Computed properties of Ba4In2TeSe7 (P1)

This crystal was derived from Ba2InTe4 (P21/m) by replacing 87.5% of the Te by Se in an ordered pattern.

How was it computed?
VASP relaxed the cell in r2SCAN, with PBE PAW potentials (Se, In_d, Te, Ba_sv_GW), a 520 eV cutoff, Gaussian smearing of 0.1 eV. A copy was also relaxed with PBEsol (GPAW) and the machine-learned potential PET-OMAD-S.

Computing times, on virtual CPUs of a shared Intel Xeon server
Method | k-points | One run
r2SCAN (VASP) | 4×5×4 | not given
PBEsol (GPAW) | 4×5×4 | 5.2 min on 8 CPUs
PET-OMAD-S | n/a | under 1 s on 1 CPU
One run is the wall time to compute the 14-atom cell from scratch, at fixed geometry with those k-points, plus any analysis of its bands, orbitals and charges, which differs between methods.

A machine-learned potential finds that this structure, once disturbed, distorts and gains at least 17 meV per atom. The density of states is a broadened average over interpolated bands, and can be 20% or more from the value at the Fermi level itself.

Where are the atoms?
The crystal is triclinic (P1). Its primitive cell in POSCAR format:
Ba4In2TeSe7
1.0
7.8846 0.0421 -0.0317
0.0338 6.4108 0.0152
-2.8765 0.0064 9.0953
In Se Te Ba
2 7 1 4
Direct
0.7544 0.7571 0.8133
0.2306 0.2475 0.1849
0.9236 0.752 0.0882
0.0846 0.2507 0.9082
0.9258 0.754 0.6226
0.0661 0.2516 0.3767
0.4929 0.0243 0.7395
0.5058 0.5017 0.2608
0.4974 0.4866 0.7392
0.5217 0.9656 0.2667
0.2175 0.747 0.4418
0.7812 0.2588 0.5744
0.2552 0.7458 0.9275
0.743 0.2574 0.0562

What does the calculation predict?
Property | r2SCAN | PBEsol | PET-OMAD-S
Formation energy (eV/atom) | −1.583 | −1.330 | −1.319
Volume per atom (Å³) | 32.80 | 31.36 | 31.29
Bulk modulus (GPa) | n/a | n/a | 32
Density of states within 0.4 eV of E_F (states/eV per atom) | 0.07 | 0.07 | n/a

It has no band gap in r2SCAN, and the states at the Fermi level are mainly Se p.

What is known of its stability?
At 0 K, PET-OMAD-S finds it unstable, with imaginary vibration in a supercell of 56 atoms (down to 121i cm⁻¹).